Relaxed structures: HfSeS

In a sheet of HfSeS, a fraction x of the Se atoms was replaced by Te. Every composition used one cell of 18 atoms with 6 of these sites, and the atoms and the in-plane lattice relaxed.

A sheet of HfSeS, relaxed in PBEsol (VASP):
18
Lattice="0 10.9678 0 -6.3092 0 0 0 0 16.2174" pbc="T T F"
Se -5.243 1.828 6.502
Se -2.089 7.312 6.502
S -2.113 3.671 6.696
S -5.267 5.468 6.696
S -5.267 9.155 6.696
S -2.113 10.952 6.696
Hf -0.02 -0.001 8.1
Hf -3.116 1.828 8.096
Hf -0.02 3.657 8.1
Hf -3.174 5.483 8.1
Hf -6.271 7.312 8.096
Hf -3.174 9.14 8.1
S -1.034 1.828 9.512
S -4.189 7.312 9.512
Se -4.212 0.015 9.708
Se -4.212 3.641 9.708
Se -1.057 5.499 9.708
Se -1.057 9.125 9.708

A sheet of HfSeS, relaxed in r2SCAN (VASP):
18
Lattice="0 11.1198 0 -6.4059 0 0 0 0 16.2174" pbc="T T F"
Se -5.322 1.853 6.521
Se -2.119 7.413 6.521
S -2.145 3.722 6.713
S -5.348 5.545 6.713
S -5.348 9.282 6.713
S -2.145 11.104 6.713
Hf -0.021 -0.001 8.1
Hf -3.162 1.853 8.098
Hf -0.021 3.707 8.1
Hf -3.224 5.559 8.1
Hf -6.365 7.413 8.098
Hf -3.224 9.267 8.1
S -1.05 1.853 9.495
S -4.253 7.413 9.495
Se -4.278 0.015 9.689
Se -4.278 3.692 9.689
Se -1.075 5.575 9.689
Se -1.075 9.252 9.689

A sheet of HfSeS, relaxed in PBE (CP2K):
18
Lattice="0 11.0785 0 -6.3773 0 0 0 0 16.2174" pbc="T T F"
Se -5.301 1.846 6.489
Se -2.113 7.386 6.489
S -2.135 3.708 6.697
S -5.323 5.524 6.697
S -5.323 9.247 6.697
S -2.135 11.064 6.697
Hf -0.017 0 8.1
Hf -3.152 1.846 8.094
Hf -0.017 3.693 8.1
Hf -3.206 5.539 8.1
Hf -6.34 7.386 8.094
Hf -3.206 9.232 8.1
S -1.048 1.846 9.508
S -4.237 7.386 9.508
Se -4.258 0.015 9.717
Se -4.258 3.678 9.717
Se -1.069 5.554 9.717
Se -1.069 9.218 9.717

A sheet of Hf3TeSe2S3, relaxed in PBEsol (VASP):
18
Lattice="0.0025 11.0689 0 -6.3591 -0.0015 0 0 0 16.2823" pbc="T T F"
Te -2.101 7.377 6.224
Se -5.277 1.866 6.593
S -2.119 0.009 6.741
S -5.311 9.272 6.72
S -2.148 3.677 6.785
S -5.309 5.465 6.764
Hf -0.022 -0.001 8.142
Hf -3.199 5.533 8.131
Hf -6.287 7.384 8.098
Hf -3.211 9.256 8.114
Hf -3.127 1.815 8.158
Hf -0.049 3.683 8.166
S -4.201 7.4 9.492
S -1.038 1.818 9.565
Se -1.064 5.605 9.712
Se -1.071 9.183 9.694
Se -4.254 11.053 9.742
Te -4.246 3.678 10.056

A sheet of Hf3TeSe2S3, relaxed in PBE (CP2K):
18
Lattice="0.0028 11.1902 0 -6.4333 -0.0016 0 0 0 16.2823" pbc="T T F"
Te -2.125 7.455 6.198
Se -5.338 1.89 6.586
S -2.144 0.017 6.742
S -5.369 9.378 6.714
S -2.174 3.712 6.795
S -5.367 5.518 6.768
Hf -0.019 0 8.137
Hf -3.236 5.592 8.131
Hf -6.361 7.466 8.087
Hf -3.245 9.356 8.103
Hf -3.167 1.832 8.17
Hf -0.05 3.722 8.176
S -4.251 7.487 9.48
S -1.052 1.832 9.567
Se -1.078 5.674 9.718
Se -1.082 9.284 9.695
Se -4.303 11.166 9.749
Te -4.297 3.723 10.08

A sheet of Hf2TeSeS2, relaxed in PBEsol (VASP):
18
Lattice="0.0066 11.1258 0 -6.3872 -0.0038 0 0 0 16.3061" pbc="T T F"
Te -5.298 1.87 6.249
Se -2.095 7.438 6.583
S -2.171 3.753 6.759
S -5.312 5.547 6.764
S -5.346 9.256 6.764
S -2.128 11.055 6.755
Hf -3.107 1.825 8.1
Hf -0.06 3.746 8.121
Hf -3.202 5.592 8.138
Hf -6.327 7.391 8.142
Hf -3.241 9.262 8.14
Hf -0.011 11.117 8.117
S -1.017 1.853 9.481
S -4.238 7.415 9.547
Se -4.271 0.038 9.697
Se -1.071 5.577 9.734
Te -4.264 3.669 9.993
Te -1.069 9.258 10.029

A sheet of Hf2TeSeS2, relaxed in PBE (CP2K):
18
Lattice="0.0074 11.2538 0 -6.4665 -0.0043 0 0 0 16.3061" pbc="T T F"
Te -5.364 1.89 6.224
Se -2.119 7.523 6.573
S -2.193 3.801 6.759
S -5.377 5.615 6.77
S -5.413 9.358 6.768
S -2.149 11.177 6.755
Hf -3.148 1.845 8.09
Hf -0.058 3.789 8.118
Hf -3.242 5.657 8.141
Hf -3.282 9.368 8.139
Hf -0.01 11.245 8.115
Hf -6.411 7.476 8.15
S -1.032 1.874 9.47
S -4.291 7.501 9.543
Se -4.322 0.039 9.699
Se -1.085 5.638 9.743
Te -4.315 3.71 10.007
Te -1.084 9.369 10.049

A sheet of Hf6Te5SeS6, relaxed in PBEsol (VASP):
18
Lattice="0.0047 11.2382 0 -6.4395 -0.0027 0 0 0 16.3537" pbc="T T F"
Te -5.333 1.872 6.331
Te -2.109 7.511 6.289
S -2.178 3.767 6.793
S -5.36 5.566 6.779
S -5.394 9.401 6.816
S -2.169 11.202 6.83
Hf -3.245 5.611 8.141
Hf -6.344 7.459 8.129
Hf -3.272 9.354 8.148
Hf -0.051 0 8.166
Hf -3.117 1.875 8.154
Hf -0.067 3.786 8.158
S -1.018 1.893 9.522
S -4.252 7.472 9.51
Se -1.091 5.664 9.71
Te -4.304 0.033 10.031
Te -4.312 3.743 10.022
Te -1.078 9.293 10.017

A sheet of Hf6Te5SeS6, relaxed in PBE (CP2K):
18
Lattice="0.0058 11.3802 0 -6.5258 -0.0034 0 0 0 16.3537" pbc="T T F"
Te -5.407 1.89 6.313
Te -2.136 7.61 6.266
S -2.205 3.809 6.791
S -5.43 5.637 6.776
S -5.464 9.524 6.827
S -2.196 11.343 6.844
Hf -3.285 5.685 8.127
Hf -6.43 7.549 8.126
Hf -3.163 1.904 8.159
Hf -0.065 3.831 8.15
Hf -3.315 9.475 8.155
Hf -0.046 11.379 8.176
S -1.037 1.925 9.517
S -4.308 7.558 9.497
Se -1.106 5.733 9.706
Te -4.367 3.8 10.031
Te -1.093 9.403 10.034
Te -4.362 0.03 10.052

A sheet of HfTeS, relaxed in PBEsol (VASP):
18
Lattice="0 11.2976 0 -6.4678 0 0 0 0 16.3775" pbc="T T F"
Te -5.348 1.883 6.319
Te -2.114 7.532 6.319
S -2.183 3.809 6.813
S -5.417 5.605 6.813
S -5.417 9.458 6.813
S -2.183 11.254 6.813
Hf -3.126 1.883 8.133
Hf -0.056 3.77 8.144
Hf -3.29 5.645 8.144
Hf -6.359 7.532 8.133
Hf -3.29 9.419 8.144
Hf -0.056 11.294 8.144
S -1.03 1.883 9.5
S -4.264 7.532 9.5
Te -4.328 0.038 10.008
Te -4.328 3.728 10.008
Te -1.094 5.687 10.008
Te -1.094 9.377 10.008

A sheet of HfTeS, relaxed in r2SCAN (VASP):
18
Lattice="0 11.4845 0 -6.591 0 0 0 0 16.3775" pbc="T T F"
Te -5.446 1.914 6.332
Te -2.151 7.656 6.332
S -2.224 3.872 6.835
S -5.519 5.699 6.835
S -5.519 9.614 6.835
S -2.224 11.441 6.835
Hf -3.18 1.914 8.138
Hf -0.06 3.834 8.144
Hf -3.356 5.737 8.144
Hf -6.476 7.656 8.138
Hf -3.356 9.576 8.144
Hf -0.06 11.479 8.144
S -1.05 1.914 9.475
S -4.345 7.656 9.475
Te -4.412 0.038 9.989
Te -4.412 3.79 9.989
Te -1.117 5.78 9.989
Te -1.117 9.532 9.989

A sheet of HfTeS, relaxed in PBE (CP2K):
18
Lattice="0 11.4459 0 -6.5594 0 0 0 0 16.3775" pbc="T T F"
Te -5.423 1.908 6.298
Te -2.143 7.631 6.298
S -2.211 3.86 6.818
S -5.491 5.678 6.818
S -5.491 9.583 6.818
S -2.211 11.401 6.818
Hf -3.175 1.908 8.132
Hf -0.059 3.818 8.144
Hf -3.338 5.72 8.144
Hf -6.455 7.631 8.132
Hf -3.338 9.541 8.144
Hf -0.059 11.443 8.144
S -1.048 1.908 9.49
S -4.327 7.631 9.49
Te -4.386 0.036 10.019
Te -4.386 3.779 10.019
Te -1.107 5.759 10.019
Te -1.107 9.502 10.019
